Relaxed structures: MgSnO2

One point defect at a time was put into MgSnO2: O vacancy (site 1 of 2); O vacancy (site 2 of 2); Sn vacancy (site 2 of 2). The perfect cell has 36 atoms. Its lattice was held, and the atoms relaxed.

MgSnO2 (Fmm2), relaxed in HSE06:
{"group": "Fmm2", "cell": {"a": 5.395, "b": 16.131, "c": 9.307}, "sites": [["Mg", "4a", 0, 0, 0.0624], ["Mg", "8c", 0, 0.1676, 0.9286], ["O", "8b", 0.25, 0.25, 0.0027], ["O", "16e", 0.2442, 0.0833, 0.4941], ["Sn", "4a", 0, 0, 0.3845], ["Sn", "8c", 0, 0.1649, 0.607]]}

MgSnO2 (Fmm2), relaxed in PBEsol:
{"group": "Fmm2", "cell": {"a": 5.415, "b": 16.188, "c": 9.278}, "sites": [["Mg", "4a", 0, 0, 0.9378], ["Mg", "8c", 0, 0.1678, 0.0711], ["O", "8b", 0.25, 0.25, 0.4976], ["O", "16e", 0.2451, 0.0834, 0.5061], ["Sn", "4a", 0, 0, 0.6168], ["Sn", "8c", 0, 0.1648, 0.3917]]}

MgSnO2 (Fmm2), relaxed in r2SCAN:
{"group": "Fmm2", "cell": {"a": 5.4, "b": 16.144, "c": 9.3}, "sites": [["Mg", "4a", 0, 0, 0.062], ["Mg", "8c", 0, 0.1677, 0.9289], ["O", "8b", 0.25, 0.25, 0.0026], ["O", "16e", 0.2447, 0.0834, 0.4939], ["Sn", "4a", 0, 0, 0.3836], ["Sn", "8c", 0, 0.1648, 0.6078]]}

A neutral O vacancy (site 1 of 2) in MgSnO2 (Fmm2), 36-atom cell, relaxed in HSE06:
35
Lattice="-9.0683 0 2.0941 2.7193 0 -8.9058 4.5341 -8.0931 -1.0471" pbc="T T T"
O 0.431 -6.744 -8.353
O 0.433 -1.402 -8.374
Mg 4.635 -5.426 -8
O -4.031 -1.359 -7.344
Sn 1.718 -0.034 -7.275
Sn 1.743 -5.419 -7.245
Mg 0.095 -2.757 -6.929
O 5.593 -6.774 -6.799
Sn -2.805 -2.771 -6.26
Mg -4.417 -0.029 -5.878
O 0.958 -1.324 -5.757
O 1.056 -6.77 -5.711
O 1.011 -4.123 -5.743
Sn 4.873 -8.042 -5.258
O -3.574 -4.029 -4.708
O -3.472 -1.419 -4.731
Mg 1.905 -2.665 -4.606
Sn 0.395 -5.449 -4.103
Mg -2.526 -0.055 -3.619
Mg -2.585 -5.347 -3.54
Sn -4.23 -2.655 -3.186
O 1.615 -3.953 -3.15
Sn 2.834 -5.462 -2.185
O -2.922 -6.702 -2.071
O -2.935 -3.927 -2.085
O -2.932 -1.238 -2.086
Mg 1.341 -2.67 -1.674
Sn -1.624 -8.039 -1.018
Sn -1.596 -2.66 -1.035
O -7.446 -1.244 -1.045
Mg -3.242 -5.351 -0.599
O 2.263 -4.091 -0.554
O 2.242 -6.814 -0.521
Mg -3.287 -0.055 -0.53
O -2.18 -4.059 0.501

A neutral O vacancy (site 1 of 2) in MgSnO2 (Fmm2), 36-atom cell, relaxed in PBEsol:
35
Lattice="-9.0397 0 2.0875 2.6986 0 -8.9304 4.5199 -8.122 -1.0438" pbc="T T T"
O 0.409 -6.765 -8.378
O 0.413 -1.402 -8.399
Mg 4.613 -5.443 -8.022
O -4.032 -1.363 -7.372
Sn 1.739 -5.437 -7.266
Sn 1.714 -0.036 -7.298
Mg 0.085 -2.766 -6.955
O 5.57 -6.793 -6.815
Sn -2.793 -2.779 -6.281
Mg -4.411 -0.029 -5.907
O 0.991 -4.136 -5.757
O 0.945 -1.334 -5.774
O 1.042 -6.796 -5.73
Sn 4.842 -8.072 -5.266
O -3.58 -4.045 -4.727
O -3.469 -1.417 -4.749
Mg 1.89 -2.68 -4.618
Sn 0.374 -5.478 -4.112
Mg -2.583 -5.363 -3.556
Mg -2.528 -0.048 -3.625
O 1.604 -3.978 -3.155
Sn -4.236 -2.663 -3.198
Sn 2.838 -5.488 -2.192
O -2.92 -6.723 -2.083
O -2.931 -3.947 -2.095
O -2.93 -1.242 -2.096
Mg 1.342 -2.683 -1.674
O -7.427 -1.262 -1.059
Sn -1.611 -8.066 -1.029
Sn -1.581 -2.665 -1.048
Mg -3.23 -5.366 -0.604
O 2.258 -4.106 -0.553
O 2.229 -6.832 -0.52
Mg -3.275 -0.048 -0.543
O -2.17 -4.069 0.499

A neutral O vacancy (site 1 of 2) in MgSnO2 (Fmm2), 36-atom cell, relaxed in r2SCAN:
35
Lattice="-9.0613 0 2.0925 2.7144 0 -8.9114 4.5306 -8.1003 -1.0462" pbc="T T T"
O 0.424 -6.747 -8.36
O 0.428 -1.399 -8.379
Mg 4.632 -5.427 -8.005
Sn 1.747 -5.422 -7.252
O -4.033 -1.359 -7.349
Sn 1.722 -0.033 -7.282
Mg 0.096 -2.757 -6.935
O 5.587 -6.777 -6.804
Sn -2.797 -2.77 -6.263
Mg -4.415 -0.028 -5.886
O 0.959 -1.328 -5.762
O 1.053 -6.776 -5.719
O 1.006 -4.125 -5.746
Sn 4.86 -8.052 -5.261
O -3.577 -4.033 -4.711
O -3.474 -1.416 -4.733
Mg 1.899 -2.671 -4.606
Sn 0.385 -5.46 -4.105
Mg -2.531 -0.052 -3.618
Mg -2.587 -5.352 -3.543
Sn -4.237 -2.657 -3.186
O 1.61 -3.963 -3.148
Sn 2.839 -5.471 -2.188
O -2.923 -6.708 -2.075
O -2.934 -3.934 -2.086
O -2.932 -1.239 -2.088
Mg 1.343 -2.674 -1.673
Sn -1.617 -8.048 -1.022
Sn -1.588 -2.661 -1.04
O -7.443 -1.254 -1.048
Mg -3.237 -5.354 -0.601
O 2.264 -4.093 -0.553
O 2.235 -6.815 -0.521
Mg -3.282 -0.052 -0.534
O -2.179 -4.059 0.5

A neutral O vacancy (site 2 of 2) in MgSnO2 (Fmm2), 36-atom cell, relaxed in HSE06:
{"group": "C2", "cell": {"a": 16.131, "b": 9.307, "c": 11.426, "beta": 134.9}, "sites": [["Mg", "2b", 0, 0.2682, 0.5], ["Mg", "4c", 0.0014, 0.9116, 0.1779], ["Mg", "4c", 0.1648, 0.4067, 0.1655], ["Mg", "4c", 0.1677, 0.7691, 0.833], ["Mg", "4c", 0.1698, 0.402, 0.5049], ["O", "2a", 0, 0.3278, 0], ["O", "4c", 0.001, 0.3404, 0.6672], ["O", "4c", 0.0014, 0.8347, 0.3415], ["O", "4c", 0.1622, 0.8345, 0.3312], ["O", "4c", 0.1629, 0.8438, 0.9961], ["O", "4c", 0.1641, 0.3379, 0.9933], ["O", "4c", 0.1659, 0.3309, 0.334], ["O", "4c", 0.1673, 0.8397, 0.6652], ["O", "4c", 0.1733, 0.3324, 0.6765], ["Sn", "2b", 0, 0.9481, 0.5], ["Sn", "4c", 0.0012, 0.2277, 0.8312], ["Sn", "4c", 0.1538, 0.7292, 0.152], ["Sn", "4c", 0.1664, 0.7251, 0.5035], ["Sn", "4c", 0.1682, 0.4469, 0.8318]]}

A neutral O vacancy (site 2 of 2) in MgSnO2 (Fmm2), 36-atom cell, relaxed in PBEsol:
{"group": "C2", "cell": {"a": 16.188, "b": 9.278, "c": 11.467, "beta": 134.9}, "sites": [["Mg", "2b", 0, 0.2677, 0.5], ["Mg", "4c", 0.0016, 0.9113, 0.1771], ["Mg", "4c", 0.1647, 0.4071, 0.1656], ["Mg", "4c", 0.1677, 0.7691, 0.8331], ["Mg", "4c", 0.1699, 0.4017, 0.5049], ["O", "2a", 0, 0.3288, 0], ["O", "4c", 0.0006, 0.3409, 0.6665], ["O", "4c", 0.0012, 0.8344, 0.3407], ["O", "4c", 0.1624, 0.835, 0.3313], ["O", "4c", 0.1628, 0.8441, 0.9956], ["O", "4c", 0.1644, 0.3385, 0.9938], ["O", "4c", 0.1661, 0.3318, 0.3341], ["O", "4c", 0.1675, 0.8397, 0.6657], ["O", "4c", 0.1729, 0.3312, 0.676], ["Sn", "2b", 0, 0.9491, 0.5], ["Sn", "4c", 0.0013, 0.2267, 0.8313], ["Sn", "4c", 0.1541, 0.7284, 0.1522], ["Sn", "4c", 0.1663, 0.7238, 0.5036], ["Sn", "4c", 0.168, 0.4481, 0.8314]]}

A neutral O vacancy (site 2 of 2) in MgSnO2 (Fmm2), 36-atom cell, relaxed in r2SCAN:
{"group": "C2", "cell": {"a": 16.144, "b": 9.3, "c": 11.436, "beta": 134.9}, "sites": [["Mg", "2b", 0, 0.398, 0.5], ["Mg", "4c", 0.0008, 0.76, 0.1658], ["Mg", "4c", 0.1651, 0.2648, 0.4954], ["Mg", "4c", 0.1654, 0.8973, 0.8331], ["Mg", "4c", 0.1757, 0.2559, 0.1772], ["O", "2a", 0, 0.838, 0], ["O", "4c", 0.0019, 0.8273, 0.3347], ["O", "4c", 0.0031, 0.334, 0.6759], ["O", "4c", 0.1605, 0.8319, 0.6591], ["O", "4c", 0.1663, 0.3261, 0.6671], ["O", "4c", 0.167, 0.3227, 0.0039], ["O", "4c", 0.168, 0.8356, 0.3341], ["O", "4c", 0.1688, 0.3318, 0.3313], ["O", "4c", 0.1705, 0.8285, 0.0062], ["Sn", "2b", 0, 0.7178, 0.5], ["Sn", "4c", 0.0019, 0.4383, 0.8473], ["Sn", "4c", 0.1629, 0.9425, 0.4968], ["Sn", "4c", 0.1638, 0.2187, 0.8317], ["Sn", "4c", 0.1698, 0.9397, 0.1686]]}

A neutral Sn vacancy (site 2 of 2) in MgSnO2 (Fmm2), 36-atom cell, spin-polarized, relaxed in HSE06:
{"group": "Fmm2", "cell": {"a": 16.131, "b": 16.186, "c": 9.307}, "sites": [["Mg", "4a", 0, 0, 0.9498], ["Mg", "8c", 0, 0.1636, 0.4424], ["Mg", "8d", 0.1645, 0, 0.0669], ["Mg", "16e", 0.1691, 0.1699, 0.567], ["O", "8b", 0.25, 0.25, 0.4884], ["O", "16e", 0.082, 0.0839, 0.0041], ["O", "16e", 0.0833, 0.2448, 0.0087], ["O", "16e", 0.0913, 0.091, 0.4864], ["O", "16e", 0.2459, 0.0831, 0.0049], ["Sn", "8c", 0, 0.1671, 0.1193], ["Sn", "8d", 0.1617, 0, 0.424], ["Sn", "16e", 0.1629, 0.1661, 0.891]]}

A neutral Sn vacancy (site 2 of 2) in MgSnO2 (Fmm2), 36-atom cell, spin-polarized, relaxed in PBEsol:
{"group": "Fmm2", "cell": {"a": 16.188, "b": 16.244, "c": 9.278}, "sites": [["Mg", "4a", 0, 0, 0.5501], ["Mg", "8c", 0, 0.1641, 0.058], ["Mg", "8d", 0.1647, 0, 0.4293], ["Mg", "16e", 0.1694, 0.1697, 0.9342], ["O", "8b", 0.25, 0.25, 0.0131], ["O", "16e", 0.082, 0.0838, 0.4943], ["O", "16e", 0.0832, 0.2452, 0.4909], ["O", "16e", 0.0911, 0.0909, 0.0148], ["O", "16e", 0.2457, 0.0833, 0.4939], ["Sn", "8c", 0, 0.1672, 0.3786], ["Sn", "8d", 0.1621, 0, 0.0802], ["Sn", "16e", 0.1625, 0.1656, 0.6099]]}

A neutral Sn vacancy (site 2 of 2) in MgSnO2 (Fmm2), 36-atom cell, spin-polarized, relaxed in r2SCAN:
{"group": "Fmm2", "cell": {"a": 16.144, "b": 16.201, "c": 9.3}, "sites": [["Mg", "4a", 0, 0, 0.4494], ["Mg", "8c", 0, 0.164, 0.9423], ["Mg", "8d", 0.1646, 0, 0.569], ["Mg", "16e", 0.1691, 0.1698, 0.0663], ["O", "8b", 0.25, 0.25, 0.4877], ["O", "16e", 0.082, 0.0838, 0.5049], ["O", "16e", 0.0833, 0.245, 0.509], ["O", "16e", 0.0911, 0.091, 0.9856], ["O", "16e", 0.2458, 0.0833, 0.5056], ["Sn", "8c", 0, 0.1671, 0.6206], ["Sn", "8d", 0.162, 0, 0.9215], ["Sn", "16e", 0.1627, 0.1658, 0.3905]]}
